Relaxed structures: InCu7O4

Biaxial strain was applied to InCu7O4 in the (100) plane. Positive strain is tensile. Indices refer to the conventional cell of the ordered crystal (P2/m). The atoms and the rest of the lattice relaxed, so that the only stress is the imposed one.

InCu7O4 (P2/m), -1.5% biaxial strain in the (100) plane, relaxed in PBE (VASP):
{"group": "P2/m", "cell": {"a": 4.532, "b": 5.851, "c": 6.73, "beta": 99.51}, "sites": [["Cu", "1a", 0, 0, 0], ["Cu", "1b", 0, 0.5, 0], ["Cu", "1f", 0, 0.5, 0.5], ["Cu", "4o", 0.4528, 0.2493, 0.7896], ["In", "1c", 0, 0, 0.5], ["O", "2m", 0.2989, 0, 0.2252], ["O", "2n", 0.1905, 0.5, 0.7711]]}

InCu7O4 (P2/m), +1.5% biaxial strain in the (100) plane, relaxed in PBE (VASP):
{"group": "P2/m", "cell": {"a": 4.313, "b": 6.029, "c": 6.935, "beta": 99.95}, "sites": [["Cu", "1a", 0, 0, 0], ["Cu", "1b", 0, 0.5, 0], ["Cu", "1f", 0, 0.5, 0.5], ["Cu", "4o", 0.447, 0.2503, 0.793], ["In", "1c", 0, 0, 0.5], ["O", "2m", 0.3066, 0, 0.224], ["O", "2n", 0.181, 0.5, 0.7693]]}

InCu7O4 (P2/m), +3% biaxial strain in the (100) plane, relaxed in PBE (VASP):
{"group": "P2/m", "cell": {"a": 4.207, "b": 6.118, "c": 7.037, "beta": 100.31}, "sites": [["Cu", "1a", 0, 0, 0], ["Cu", "1b", 0, 0.5, 0], ["Cu", "1f", 0, 0.5, 0.5], ["Cu", "4o", 0.4438, 0.2508, 0.7945], ["In", "1c", 0, 0, 0.5], ["O", "2m", 0.3115, 0, 0.2235], ["O", "2n", 0.1758, 0.5, 0.7685]]}

InCu7O4 (P2/m), +3% biaxial strain in the (100) plane, other dimensions held, relaxed in PBE (VASP):
{"group": "P2/m", "cell": {"a": 4.425, "b": 6.118, "c": 7.037, "beta": 99.99}, "sites": [["Cu", "1a", 0, 0, 0], ["Cu", "1b", 0, 0.5, 0], ["Cu", "1f", 0, 0.5, 0.5], ["Cu", "4o", 0.44, 0.2493, 0.7949], ["In", "1c", 0, 0, 0.5], ["O", "2m", 0.3168, 0, 0.215], ["O", "2n", 0.1817, 0.5, 0.7689]]}
